Relaxed structures: La2NiZnC

In La2NiZnC, a fraction x of the C atoms was replaced by B. Every composition used one cell of 10 atoms with 2 of these sites, and the atoms and the lattice relaxed.

La2NiZnC (P4/mmm), relaxed in optB86b-vdW (VASP):
{"group": "P4/mmm", "cell": {"a": 5.336, "c": 3.657}, "sites": [["C", "1b", 0, 0, 0.5], ["La", "2e", 0, 0.5, 0.5], ["Ni", "1a", 0, 0, 0], ["Zn", "1c", 0.5, 0.5, 0]]}

La2NiZnC (P4/mmm), relaxed in SCAN+rVV10 (VASP):
{"group": "P4/mmm", "cell": {"a": 5.355, "c": 3.632}, "sites": [["C", "1b", 0, 0, 0.5], ["La", "2e", 0, 0.5, 0.5], ["Ni", "1a", 0, 0, 0], ["Zn", "1c", 0.5, 0.5, 0]]}

La2NiZnC (P4/mmm), relaxed in r2SCAN+SOC (our DFT code):
{"group": "P4/mmm", "cell": {"a": 5.392, "c": 3.633}, "sites": [["C", "1b", 0, 0, 0.5], ["La", "2e", 0, 0.5, 0.5], ["Ni", "1a", 0, 0, 0], ["Zn", "1c", 0.5, 0.5, 0]]}

La2NiZnC (P4/mmm), relaxed in HSEsol+SOC (our DFT code):
{"group": "P4/mmm", "cell": {"a": 5.342, "c": 3.602}, "sites": [["C", "1b", 0, 0, 0.5], ["La", "2e", 0, 0.5, 0.5], ["Ni", "1a", 0, 0, 0], ["Zn", "1c", 0.5, 0.5, 0]]}

La2NiZnC (P4/mmm), relaxed in LDA (CP2K):
{"group": "P4/mmm", "cell": {"a": 5.292, "c": 3.582}, "sites": [["C", "1b", 0, 0, 0.5], ["La", "2e", 0, 0.5, 0.5], ["Ni", "1a", 0, 0, 0], ["Zn", "1c", 0.5, 0.5, 0]]}

La4Ni2Zn2BC (I4/mmm), relaxed in r2SCAN (our DFT code):
{"group": "I4/mmm", "cell": {"a": 7.653, "c": 7.437}, "sites": [["B", "2b", 0, 0, 0.5], ["C", "2a", 0, 0, 0], ["La", "8h", 0.2438, 0.2438, 0], ["Ni", "4e", 0, 0, 0.2491], ["Zn", "4d", 0, 0.5, 0.25]]}

La4Ni2Zn2BC (I4/mmm), relaxed in optB86b-vdW (VASP):
{"group": "I4/mmm", "cell": {"a": 7.575, "c": 7.471}, "sites": [["B", "2b", 0, 0, 0.5], ["C", "2a", 0, 0, 0], ["La", "8h", 0.2438, 0.2438, 0], ["Ni", "4e", 0, 0, 0.2495], ["Zn", "4d", 0, 0.5, 0.25]]}

La4Ni2Zn2BC (I4/mmm), relaxed in SCAN+rVV10 (VASP):
{"group": "I4/mmm", "cell": {"a": 7.6, "c": 7.417}, "sites": [["B", "2b", 0, 0, 0.5], ["C", "2a", 0, 0, 0], ["La", "8h", 0.2435, 0.2435, 0], ["Ni", "4e", 0, 0, 0.2495], ["Zn", "4d", 0, 0.5, 0.25]]}

La4Ni2Zn2BC (I4/mmm), relaxed in r2SCAN+SOC (our DFT code):
{"group": "I4/mmm", "cell": {"a": 7.65, "c": 7.438}, "sites": [["B", "2b", 0, 0, 0.5], ["C", "2a", 0, 0, 0], ["La", "8h", 0.2438, 0.2438, 0], ["Ni", "4e", 0, 0, 0.2491], ["Zn", "4d", 0, 0.5, 0.25]]}

La4Ni2Zn2BC (I4/mmm), relaxed in HSEsol+SOC (our DFT code):
{"group": "I4/mmm", "cell": {"a": 7.571, "c": 7.392}, "sites": [["B", "2b", 0, 0, 0.5], ["C", "2a", 0, 0, 0], ["La", "8h", 0.2429, 0.2429, 0], ["Ni", "4e", 0, 0, 0.2501], ["Zn", "4d", 0, 0.5, 0.25]]}

La4Ni2Zn2BC (I4/mmm), relaxed in HSE06 (our DFT code):
{"group": "I4/mmm", "cell": {"a": 7.646, "c": 7.467}, "sites": [["B", "2b", 0, 0, 0.5], ["C", "2a", 0, 0, 0], ["La", "8h", 0.2424, 0.2424, 0], ["Ni", "4e", 0, 0, 0.2507], ["Zn", "4d", 0, 0.5, 0.25]]}

La4Ni2Zn2BC (I4/mmm), relaxed in LDA (CP2K):
{"group": "I4/mmm", "cell": {"a": 7.508, "c": 7.314}, "sites": [["B", "2b", 0, 0, 0.5], ["C", "2a", 0, 0, 0], ["La", "8h", 0.245, 0.245, 0], ["Ni", "4e", 0, 0, 0.2484], ["Zn", "4d", 0, 0.5, 0.25]]}

La2NiZnB (P4/mmm), relaxed in r2SCAN (our DFT code):
{"group": "P4/mmm", "cell": {"a": 5.451, "c": 3.777}, "sites": [["B", "1b", 0, 0, 0.5], ["La", "2e", 0, 0.5, 0.5], ["Ni", "1a", 0, 0, 0], ["Zn", "1c", 0.5, 0.5, 0]]}

La2NiZnB (P4/mmm), relaxed in PBEsol (our DFT code):
{"group": "P4/mmm", "cell": {"a": 5.356, "c": 3.762}, "sites": [["B", "1b", 0, 0, 0.5], ["La", "2e", 0, 0.5, 0.5], ["Ni", "1a", 0, 0, 0], ["Zn", "1c", 0.5, 0.5, 0]]}

La2NiZnB (P4/mmm), relaxed in optB86b-vdW (VASP):
{"group": "P4/mmm", "cell": {"a": 5.4, "c": 3.787}, "sites": [["B", "1b", 0, 0, 0.5], ["La", "2e", 0, 0.5, 0.5], ["Ni", "1a", 0, 0, 0], ["Zn", "1c", 0.5, 0.5, 0]]}

La2NiZnB (P4/mmm), relaxed in SCAN+rVV10 (VASP):
{"group": "P4/mmm", "cell": {"a": 5.422, "c": 3.762}, "sites": [["B", "1b", 0, 0, 0.5], ["La", "2e", 0, 0.5, 0.5], ["Ni", "1a", 0, 0, 0], ["Zn", "1c", 0.5, 0.5, 0]]}

La2NiZnB (P4/mmm), relaxed in r2SCAN+SOC (our DFT code):
{"group": "P4/mmm", "cell": {"a": 5.449, "c": 3.778}, "sites": [["B", "1b", 0, 0, 0.5], ["La", "2e", 0, 0.5, 0.5], ["Ni", "1a", 0, 0, 0], ["Zn", "1c", 0.5, 0.5, 0]]}

La2NiZnB (P4/mmm), relaxed in HSEsol+SOC (our DFT code):
{"group": "P4/mmm", "cell": {"a": 5.399, "c": 3.749}, "sites": [["B", "1b", 0, 0, 0.5], ["La", "2e", 0, 0.5, 0.5], ["Ni", "1a", 0, 0, 0], ["Zn", "1c", 0.5, 0.5, 0]]}

La2NiZnB (P4/mmm), relaxed in HSE06 (our DFT code):
{"group": "P4/mmm", "cell": {"a": 5.454, "c": 3.785}, "sites": [["B", "1b", 0, 0, 0.5], ["La", "2e", 0, 0.5, 0.5], ["Ni", "1a", 0, 0, 0], ["Zn", "1c", 0.5, 0.5, 0]]}

La2NiZnB (P4/mmm), relaxed in LDA (CP2K):
{"group": "P4/mmm", "cell": {"a": 5.341, "c": 3.713}, "sites": [["B", "1b", 0, 0, 0.5], ["La", "2e", 0, 0.5, 0.5], ["Ni", "1a", 0, 0, 0], ["Zn", "1c", 0.5, 0.5, 0]]}
